RbNiZrF7 (Cmcm)

The starting structure is that of RbMnZrF7 (Cmcm), with Mn replaced by Ni.

Method
VASP relaxed the atoms and the lattice in PBE+U, with PBE PAW potentials (F, Ni_pv, Rb_sv, Zr_sv), a 520 eV cutoff, Gaussian smearing of 0.05 eV, U = 6.2 eV on Ni d and 4×4×3 k-points along the computed cell's own vectors. r2SCAN was run once at that geometry, with no U, from the same starting spins. The spins are collinear and spin–orbit coupling is left out, so no moment has an orbital part. An atom's moment is the part within a sphere round it, so the atoms' moments needn't add up to the cell's. In a test, such moments on V to Ni lay typically 0.2 to 0.4 μB from measured ordered moments. In a test, a search of spin orders like the one below ended with antiparallel spins for three in four known antiferromagnets, and with parallel ones for seven in eight ferromagnets.

Computing times, on virtual CPUs of a shared Intel Xeon server
Method | k-points | Work | Runs | Total CPU time
PBE+U (VASP) | 4×4×3 | 1 cell of 20 atoms, relaxed | 3 | 82 min
r2SCAN (VASP) | 4×4×3 | 1 cell of 20 atoms, fixed geometry | 1 | 65 min
A total includes any relaxation, mostly from another method's geometry, and further runs for band edges, spin states, other properties or references, whose cells and meshes can differ.

A machine-learned potential finds that the relaxed structure, once disturbed, distorts and gains about 19 meV per atom or more. The PBE+U formation energy is against the pure elements, each relaxed by the same method but with no U on Ni. It includes the fitted corrections of Wang et al. (2021) that the Materials Project uses: −0.462 eV for each F and −2.541 eV for each Ni. In a test on known compounds, such values lay typically 0.05 eV per atom from measured enthalpies, and over 0.18 in one case of ten. It doesn't show whether the crystal is stable against other compounds.

Structure
The crystal is orthorhombic, Cmcm (No. 63), with a = 6.554 Å, b = 11.352 Å, c = 8.116 Å. These and the sites are of the conventional cell, and the computed one has 20 atoms.

Element | Site | Position | Spin moment in PBE+U (μB) | Spin moment in r2SCAN (μB)
F | 8g | 0.1980, 0.3633, 1/4 | 0.00 | 0.01
F | 8g | 0.3112, 0.1607, 1/4 | 0.02 | 0.03
F | 8f | 0, 0.1905, 0.0023 | 0.02 | 0.03
F | 4c | 0, 0.0006, 3/4 | 0.02 | 0.03
Ni | 4c | 0, 0.1777, 1/4 | 1.86 | 1.79
Rb | 4b | 0, 1/2, 0 | 0.00 | 0.00
Zr | 4c | 0, 0.1848, 3/4 | 0.01 | 0.01

Results
Net spin moment of the 20-atom cell: PBE+U gives 4.00 μB, r2SCAN gives 4.00 μB
Formation energy: PBE+U gives −3.398 eV/atom
Volume: PBE+U gives 15.10 Å³ per atom

In PBE+U the state given has parallel spins, and a gap at the computed k-points. Its spins started with sizes of 3 μB on Ni. The crystal was first relaxed from a start with parallel spins, and one other pattern of signs was then tried at that geometry. The first state is the one given. The other had antiparallel spins that cancel, and lay within 1 meV per atom of Ni of it, above or below. So small a difference leaves the true order open. The relaxation kept the symmetry of the atoms and their starting spins. Any distortions of under 0.02 Å were then averaged out.